Relaxed structures: C4H12Cl2CoN20

Hydrostatic pressure was applied to C4H12Cl2CoN20. The atoms and the lattice relaxed at each pressure.

C4H12Cl2CoN20 (P4nc), spin-polarized, relaxed in r2SCAN:
{"group": "P4nc", "cell": {"a": 9.471, "c": 8.731}, "sites": [["C", "8c", 0.2172, 0.7784, 0.3469], ["Cl", "2a", 0, 0, 0.5692], ["Cl", "2a", 0, 0, 0.9666], ["Co", "2a", 0, 0, 0.2776], ["H", "8c", 0.0641, 0.7497, 0.5043], ["H", "8c", 0.0894, 0.166, 0.8246], ["H", "8c", 0.1232, 0.6951, 0.0074], ["N", "8c", 0.0707, 0.2809, 0.1726], ["N", "8c", 0.1058, 0.1746, 0.2707], ["N", "8c", 0.117, 0.3421, 0.6844], ["N", "8c", 0.1467, 0.7032, 0.4509], ["N", "8c", 0.1541, 0.2474, 0.7924]]}

C4H12Cl2CoN20 (P4nc), spin-polarized, relaxed in PBEsol:
{"group": "P4nc", "cell": {"a": 9.421, "c": 8.569}, "sites": [["C", "8c", 0.2143, 0.7778, 0.3472], ["Cl", "2a", 0, 0, 0.5658], ["Cl", "2a", 0, 0, 0.9617], ["Co", "2a", 0, 0, 0.2761], ["H", "8c", 0.0575, 0.7499, 0.507], ["H", "8c", 0.0903, 0.1631, 0.8267], ["H", "8c", 0.1191, 0.6891, 0.0106], ["N", "8c", 0.0704, 0.2797, 0.1692], ["N", "8c", 0.105, 0.1725, 0.2683], ["N", "8c", 0.1177, 0.3409, 0.6821], ["N", "8c", 0.1431, 0.7034, 0.4538], ["N", "8c", 0.1558, 0.2465, 0.7919]]}

C4H12Cl2CoN20 (P4nc), spin-polarized, relaxed in r2SCAN+rVV10:
{"group": "P4nc", "cell": {"a": 9.342, "c": 8.552}, "sites": [["C", "8c", 0.2195, 0.2246, 0.3475], ["Cl", "2a", 0, 0, 0.573], ["Cl", "2a", 0, 0, 0.9711], ["Co", "2a", 0, 0, 0.2776], ["H", "8c", 0.0671, 0.7449, 0.5042], ["H", "8c", 0.0778, 0.17, 0.8221], ["H", "8c", 0.1204, 0.7035, 0.0101], ["N", "8c", 0.0638, 0.2858, 0.1709], ["N", "8c", 0.1024, 0.1791, 0.2707], ["N", "8c", 0.1086, 0.3501, 0.682], ["N", "8c", 0.1439, 0.2528, 0.7917], ["N", "8c", 0.1548, 0.7022, 0.4528]]}

C4H12Cl2CoN20 (P4nc), spin-polarized, relaxed in HSE06:
{"group": "P4nc", "cell": {"a": 9.575, "c": 9.147}, "sites": [["C", "8c", 0.2155, 0.7809, 0.3464], ["Cl", "2a", 0, 0, 0.5604], ["Cl", "2a", 0, 0, 0.9513], ["Co", "2a", 0, 0, 0.2805], ["H", "8c", 0.0684, 0.7604, 0.501], ["H", "8c", 0.0941, 0.1688, 0.8257], ["H", "8c", 0.1322, 0.6944, 0.0033], ["N", "8c", 0.0735, 0.2775, 0.1786], ["N", "8c", 0.1062, 0.1738, 0.2725], ["N", "8c", 0.1224, 0.3408, 0.6901], ["N", "8c", 0.1458, 0.7094, 0.4479], ["N", "8c", 0.1582, 0.2489, 0.794]]}

C4H12Cl2CoN20 (P4nc), at 4 GPa, spin-polarized, relaxed in r2SCAN:
{"group": "P4nc", "cell": {"a": 9.136, "c": 8.257}, "sites": [["C", "8c", 0.2196, 0.2319, 0.3485], ["Cl", "2a", 0, 0, 0.5771], ["Cl", "2a", 0, 0, 0.9748], ["Co", "2a", 0, 0, 0.2781], ["H", "8c", 0.0656, 0.1707, 0.8196], ["H", "8c", 0.0673, 0.7377, 0.5037], ["H", "8c", 0.1135, 0.7084, 0.0146], ["N", "8c", 0.0581, 0.2916, 0.1679], ["N", "8c", 0.099, 0.356, 0.6785], ["N", "8c", 0.1, 0.1838, 0.2705], ["N", "8c", 0.1332, 0.2557, 0.7911], ["N", "8c", 0.1611, 0.699, 0.4556]]}

C4H12Cl2CoN20 (P4nc), at 4 GPa, spin-polarized, relaxed in PBEsol:
{"group": "P4nc", "cell": {"a": 9.109, "c": 8.093}, "sites": [["C", "8c", 0.221, 0.2282, 0.349], ["Cl", "2a", 0, 0, 0.5763], ["Cl", "2a", 0, 0, 0.9724], ["Co", "2a", 0, 0, 0.2772], ["H", "8c", 0.0605, 0.7357, 0.5071], ["H", "8c", 0.0684, 0.1663, 0.82], ["H", "8c", 0.1079, 0.7026, 0.0181], ["N", "8c", 0.0588, 0.2892, 0.1641], ["N", "8c", 0.0998, 0.181, 0.2687], ["N", "8c", 0.1013, 0.3535, 0.6752], ["N", "8c", 0.1363, 0.2537, 0.7898], ["N", "8c", 0.1574, 0.6981, 0.4591]]}

C4H12Cl2CoN20 (P4nc), at 4 GPa, spin-polarized, relaxed in r2SCAN+rVV10:
{"group": "P4nc", "cell": {"a": 9.079, "c": 8.185}, "sites": [["C", "8c", 0.219, 0.2344, 0.3488], ["Cl", "2a", 0, 0, 0.5779], ["Cl", "2a", 0, 0, 0.9757], ["Co", "2a", 0, 0, 0.2782], ["H", "8c", 0.0612, 0.1719, 0.8189], ["H", "8c", 0.0678, 0.737, 0.5038], ["H", "8c", 0.1122, 0.7102, 0.0163], ["N", "8c", 0.0559, 0.2931, 0.1667], ["N", "8c", 0.0961, 0.3584, 0.6771], ["N", "8c", 0.0989, 0.1852, 0.2703], ["N", "8c", 0.1295, 0.2574, 0.7909], ["N", "8c", 0.1633, 0.6989, 0.4567]]}

C4H12Cl2CoN20 (P4nc), at 4 GPa, spin-polarized, relaxed in HSE06:
{"group": "P4nc", "cell": {"a": 9.198, "c": 8.32}, "sites": [["C", "8c", 0.22, 0.2301, 0.3479], ["Cl", "2a", 0, 0, 0.5764], ["Cl", "2a", 0, 0, 0.9715], ["Co", "2a", 0, 0, 0.2777], ["H", "8c", 0.0676, 0.7399, 0.5036], ["H", "8c", 0.07, 0.1699, 0.8201], ["H", "8c", 0.115, 0.7064, 0.0124], ["N", "8c", 0.0611, 0.2906, 0.17], ["N", "8c", 0.1016, 0.1837, 0.2706], ["N", "8c", 0.1023, 0.3533, 0.6806], ["N", "8c", 0.1366, 0.2544, 0.7912], ["N", "8c", 0.1595, 0.6999, 0.4545]]}

C4H12Cl2CoN20 (P4nc), at 8 GPa, spin-polarized, relaxed in r2SCAN:
{"group": "P4nc", "cell": {"a": 8.96, "c": 8.041}, "sites": [["C", "8c", 0.2187, 0.2381, 0.3494], ["Cl", "2a", 0, 0, 0.5789], ["Cl", "2a", 0, 0, 0.9766], ["Co", "2a", 0, 0, 0.2782], ["H", "8c", 0.0547, 0.1724, 0.8185], ["H", "8c", 0.0679, 0.736, 0.5036], ["H", "8c", 0.1095, 0.7112, 0.0191], ["N", "8c", 0.0534, 0.2959, 0.1645], ["N", "8c", 0.0912, 0.3609, 0.6749], ["N", "8c", 0.0975, 0.1876, 0.2698], ["N", "8c", 0.124, 0.2588, 0.7907], ["N", "8c", 0.166, 0.6986, 0.4586]]}

C4H12Cl2CoN20 (P4nc), at 8 GPa, spin-polarized, relaxed in PBEsol:
{"group": "P4nc", "cell": {"a": 8.936, "c": 7.896}, "sites": [["C", "8c", 0.2199, 0.2348, 0.3499], ["Cl", "2a", 0, 0, 0.5788], ["Cl", "2a", 0, 0, 0.9754], ["Co", "2a", 0, 0, 0.2775], ["H", "8c", 0.0571, 0.1682, 0.8183], ["H", "8c", 0.0615, 0.7334, 0.5061], ["H", "8c", 0.1039, 0.7059, 0.0227], ["N", "8c", 0.0539, 0.2936, 0.1613], ["N", "8c", 0.0932, 0.3589, 0.672], ["N", "8c", 0.0972, 0.1851, 0.2684], ["N", "8c", 0.1267, 0.2572, 0.7895], ["N", "8c", 0.1627, 0.6976, 0.4616]]}

C4H12Cl2CoN20 (P4nc), at 8 GPa, spin-polarized, relaxed in r2SCAN+rVV10:
{"group": "P4nc", "cell": {"a": 8.918, "c": 7.989}, "sites": [["C", "8c", 0.2186, 0.2394, 0.3496], ["Cl", "2a", 0, 0, 0.5792], ["Cl", "2a", 0, 0, 0.9774], ["Co", "2a", 0, 0, 0.2783], ["H", "8c", 0.0519, 0.1727, 0.8182], ["H", "8c", 0.0677, 0.7355, 0.5035], ["H", "8c", 0.1082, 0.7114, 0.0205], ["N", "8c", 0.0524, 0.2968, 0.1636], ["N", "8c", 0.0894, 0.3619, 0.6739], ["N", "8c", 0.097, 0.1883, 0.2696], ["N", "8c", 0.1219, 0.2594, 0.7906], ["N", "8c", 0.1669, 0.6983, 0.4593]]}

C4H12Cl2CoN20 (P4nc), at 8 GPa, spin-polarized, relaxed in HSE06:
{"group": "P4nc", "cell": {"a": 9.003, "c": 8.065}, "sites": [["C", "8c", 0.2192, 0.2369, 0.349], ["Cl", "2a", 0, 0, 0.5796], ["Cl", "2a", 0, 0, 0.9746], ["Co", "2a", 0, 0, 0.2782], ["H", "8c", 0.0583, 0.1711, 0.818], ["H", "8c", 0.0682, 0.7363, 0.5036], ["H", "8c", 0.1101, 0.7102, 0.0174], ["N", "8c", 0.0558, 0.2956, 0.1665], ["N", "8c", 0.0937, 0.3587, 0.6766], ["N", "8c", 0.0988, 0.188, 0.2703], ["N", "8c", 0.1267, 0.2575, 0.7905], ["N", "8c", 0.1651, 0.6986, 0.4577]]}

C4H12Cl2CoN20 (P4nc), at 16 GPa, spin-polarized, relaxed in r2SCAN:
{"group": "P4nc", "cell": {"a": 8.73, "c": 7.775}, "sites": [["C", "8c", 0.2181, 0.2448, 0.3506], ["Cl", "2a", 0, 0, 0.5804], ["Cl", "2a", 0, 0, 0.9784], ["Co", "2a", 0, 0, 0.2783], ["H", "8c", 0.0417, 0.1735, 0.8182], ["H", "8c", 0.0672, 0.7366, 0.5025], ["H", "8c", 0.1043, 0.7106, 0.0256], ["N", "8c", 0.0493, 0.3006, 0.1597], ["N", "8c", 0.0824, 0.3649, 0.67], ["N", "8c", 0.095, 0.1916, 0.2686], ["N", "8c", 0.1136, 0.2613, 0.7904], ["N", "8c", 0.1701, 0.6991, 0.4627]]}

C4H12Cl2CoN20 (P4nc), at 16 GPa, spin-polarized, relaxed in PBEsol:
{"group": "P4nc", "cell": {"a": 8.7, "c": 7.67}, "sites": [["C", "8c", 0.2181, 0.2432, 0.3512], ["Cl", "2a", 0, 0, 0.5806], ["Cl", "2a", 0, 0, 0.9778], ["Co", "2a", 0, 0, 0.2777], ["H", "8c", 0.042, 0.1708, 0.8179], ["H", "8c", 0.0624, 0.7358, 0.504], ["H", "8c", 0.1002, 0.7071, 0.0292], ["N", "8c", 0.0488, 0.2991, 0.1567], ["N", "8c", 0.083, 0.3646, 0.6674], ["N", "8c", 0.0938, 0.1901, 0.2673], ["N", "8c", 0.1143, 0.2614, 0.7896], ["N", "8c", 0.1684, 0.6993, 0.4652]]}

C4H12Cl2CoN20 (P4nc), at 16 GPa, spin-polarized, relaxed in r2SCAN+rVV10:
{"group": "P4nc", "cell": {"a": 8.698, "c": 7.745}, "sites": [["C", "8c", 0.2182, 0.2457, 0.3508], ["Cl", "2a", 0, 0, 0.5805], ["Cl", "2a", 0, 0, 0.9789], ["Co", "2a", 0, 0, 0.2783], ["H", "8c", 0.0394, 0.1739, 0.8185], ["H", "8c", 0.0668, 0.7369, 0.5021], ["H", "8c", 0.1035, 0.7103, 0.0268], ["N", "8c", 0.0488, 0.3011, 0.1589], ["N", "8c", 0.081, 0.3656, 0.6693], ["N", "8c", 0.0948, 0.1921, 0.2683], ["N", "8c", 0.1119, 0.2617, 0.7904], ["N", "8c", 0.1704, 0.699, 0.4631]]}

C4H12Cl2CoN20 (P4nc), at 16 GPa, spin-polarized, relaxed in HSE06:
{"group": "P4nc", "cell": {"a": 8.758, "c": 7.78}, "sites": [["C", "8c", 0.2183, 0.2442, 0.3504], ["Cl", "2a", 0, 0, 0.5818], ["Cl", "2a", 0, 0, 0.9774], ["Co", "2a", 0, 0, 0.2787], ["H", "8c", 0.0447, 0.1721, 0.8166], ["H", "8c", 0.0676, 0.7357, 0.5026], ["H", "8c", 0.1047, 0.7111, 0.024], ["N", "8c", 0.0506, 0.3007, 0.1617], ["N", "8c", 0.0842, 0.3637, 0.6714], ["N", "8c", 0.0956, 0.1925, 0.2695], ["N", "8c", 0.1155, 0.2604, 0.79], ["N", "8c", 0.1699, 0.6987, 0.462]]}
